Relaxed structures: In4Al3P6Sb

Shear strain was applied to In4Al3P6Sb between [001] and [010]. The strain is the decrease of the right angle between them, in hundredths of a radian. Indices refer to the conventional cell of the ordered crystal (Cm). Only the atoms relaxed in the strained cells.

In4Al3P6Sb (Cm), relaxed in PBEsol:
{"group": "Cm", "cell": {"a": 13.515, "b": 4.102, "c": 12.285, "beta": 95.89}, "sites": [["Al", "2a", 0.0005, 0, 0.9987], ["Al", "2a", 0.14, 0, 0.5684], ["Al", "2a", 0.352, 0.5, 0.4533], ["In", "2a", 0.0842, 0.5, 0.2856], ["In", "2a", 0.21, 0.5, 0.8484], ["In", "2a", 0.2843, 0, 0.1272], ["In", "2a", 0.4302, 0, 0.7186], ["P", "2a", 0.0331, 0.5, 0.905], ["P", "2a", 0.1044, 0, 0.1669], ["P", "2a", 0.1799, 0.5, 0.4775], ["P", "2a", 0.2431, 0, 0.7361], ["P", "2a", 0.3293, 0.5, 0.022], ["P", "2a", 0.4708, 0.5, 0.6089], ["Sb", "2a", 0.3882, 0, 0.3334]]}

In4Al3P6Sb (Cm), +1.5% shear strain between [001] and [010], relaxed in HSE06:
14
Lattice="0.684 -2.0493 6.741 0.7149 2.0597 6.741 -12.3394 -0.0923 -0.0056" pbc="T T T"
P -4.795 -0.03 0.391
Al -6.544 -0.046 1.991
P -11.824 -0.088 2.294
In -1.459 -0.021 3.908
P -6.001 -0.035 4.307
In -8.233 -0.073 5.606
P -0.524 0.001 6.298
Al 0.699 2.055 6.736
In -2.682 -0.029 7.682
Sb -7.367 -0.037 8.246
In -9.762 -0.088 9.644
P -2.193 -0.012 10.204
Al -4.117 -0.03 11.587
P -9.031 -0.065 12.072

In4Al3P6Sb (Cm), +1.5% shear strain between [001] and [010], relaxed in PBEsol:
14
Lattice="0.678 -2.0459 6.7218 0.7088 2.0563 6.7218 -12.2854 -0.0921 -0.0001" pbc="T T T"
P -4.765 -0.03 0.392
Al -6.511 -0.045 1.989
P -11.779 -0.088 2.295
In -1.46 -0.021 3.899
P -5.976 -0.035 4.303
In -8.2 -0.074 5.59
P -0.519 0.001 6.277
Al 0.692 2.051 6.715
In -2.666 -0.029 7.661
Sb -7.341 -0.036 8.225
In -9.73 -0.089 9.621
P -2.192 -0.012 10.175
Al -4.109 -0.03 11.561
P -8.993 -0.065 12.04

In4Al3P6Sb (Cm), +1.5% shear strain between [001] and [010], relaxed in r2SCAN:
14
Lattice="0.683 -2.0519 6.7465 0.7139 2.0623 6.7465 -12.346 -0.0924 -0.0031" pbc="T T T"
P -4.799 -0.031 0.392
Al -6.547 -0.045 1.995
P -11.834 -0.088 2.295
In -1.461 -0.022 3.912
P -6.002 -0.035 4.311
In -8.238 -0.073 5.613
P -0.521 0.001 6.303
Al 0.697 2.058 6.741
In -2.682 -0.029 7.688
Sb -7.371 -0.036 8.256
In -9.771 -0.088 9.653
P -2.199 -0.013 10.214
Al -4.122 -0.029 11.599
P -9.041 -0.065 12.085

In4Al3P6Sb (Cm), +3% shear strain between [001] and [010], relaxed in HSE06:
14
Lattice="0.6686 -2.0441 6.741 0.7304 2.0649 6.741 -12.3394 -0.1846 -0.0056" pbc="T T T"
P -4.795 -0.061 0.391
Al -6.544 -0.092 1.991
P -11.824 -0.176 2.294
In -1.459 -0.043 3.908
P -6.001 -0.07 4.307
In -8.232 -0.146 5.607
P -0.524 0.001 6.298
Al 0.715 2.056 6.736
In -2.682 -0.058 7.682
Sb -7.368 -0.074 8.246
In -9.762 -0.175 9.643
P -2.193 -0.024 10.204
Al -4.117 -0.059 11.587
P -9.031 -0.13 12.071

In4Al3P6Sb (Cm), +3% shear strain between [001] and [010], relaxed in PBEsol:
14
Lattice="0.6627 -2.0407 6.7218 0.7242 2.0615 6.7218 -12.2854 -0.1843 -0.0001" pbc="T T T"
P -4.765 -0.059 0.392
Al -6.511 -0.089 1.99
P -11.779 -0.177 2.295
In -1.46 -0.043 3.899
P -5.976 -0.069 4.303
In -8.2 -0.148 5.59
P -0.519 0.001 6.277
Al 0.708 2.05 6.714
In -2.666 -0.058 7.661
Sb -7.342 -0.071 8.225
In -9.73 -0.177 9.621
P -2.192 -0.023 10.175
Al -4.109 -0.06 11.561
P -8.994 -0.131 12.04

In4Al3P6Sb (Cm), +3% shear strain between [001] and [010], relaxed in r2SCAN:
14
Lattice="0.6676 -2.0467 6.7465 0.7294 2.0676 6.7465 -12.346 -0.1848 -0.0031" pbc="T T T"
P -4.799 -0.061 0.392
Al -6.547 -0.09 1.995
P -11.834 -0.177 2.295
In -1.461 -0.044 3.912
P -6.002 -0.07 4.311
In -8.238 -0.146 5.613
P -0.522 0.002 6.303
Al 0.713 2.059 6.741
In -2.682 -0.059 7.688
Sb -7.372 -0.072 8.256
In -9.771 -0.177 9.653
P -2.199 -0.025 10.214
Al -4.121 -0.059 11.599
P -9.041 -0.131 12.085

In4Al3P6Sb (Cm), +4.5% shear strain between [001] and [010], relaxed in HSE06:
14
Lattice="0.6531 -2.0389 6.741 0.7458 2.0701 6.741 -12.3394 -0.2769 -0.0056" pbc="T T T"
P -4.795 -0.091 0.391
Al -6.544 -0.137 1.991
P -11.825 -0.263 2.294
In -1.458 -0.064 3.908
P -6.001 -0.106 4.307
In -8.232 -0.219 5.607
P -0.525 0.002 6.298
Al 0.73 2.056 6.736
In -2.681 -0.087 7.682
Sb -7.368 -0.111 8.247
In -9.762 -0.263 9.643
P -2.193 -0.036 10.203
Al -4.116 -0.089 11.587
P -9.031 -0.195 12.071

In4Al3P6Sb (Cm), +4.5% shear strain between [001] and [010], relaxed in PBEsol:
14
Lattice="0.6473 -2.0355 6.7218 0.7396 2.0667 6.7218 -12.2854 -0.2764 -0.0001" pbc="T T T"
P -4.765 -0.088 0.392
Al -6.511 -0.133 1.99
P -11.779 -0.265 2.294
In -1.46 -0.064 3.899
P -5.976 -0.103 4.303
In -8.199 -0.222 5.591
P -0.52 0.002 6.277
Al 0.724 2.05 6.714
In -2.666 -0.087 7.661
Sb -7.343 -0.106 8.226
In -9.729 -0.266 9.621
P -2.192 -0.035 10.174
Al -4.108 -0.089 11.561
P -8.994 -0.196 12.039

In4Al3P6Sb (Cm), +4.5% shear strain between [001] and [010], relaxed in r2SCAN:
14
Lattice="0.6521 -2.0415 6.7465 0.7449 2.0728 6.7466 -12.346 -0.2772 -0.0031" pbc="T T T"
P -4.799 -0.092 0.392
Al -6.547 -0.134 1.995
P -11.834 -0.265 2.295
In -1.461 -0.066 3.912
P -6.002 -0.105 4.311
In -8.237 -0.22 5.614
P -0.522 0.003 6.303
Al 0.729 2.06 6.741
In -2.682 -0.088 7.688
Sb -7.373 -0.108 8.257
In -9.77 -0.265 9.653
P -2.199 -0.038 10.214
Al -4.121 -0.088 11.599
P -9.041 -0.197 12.084
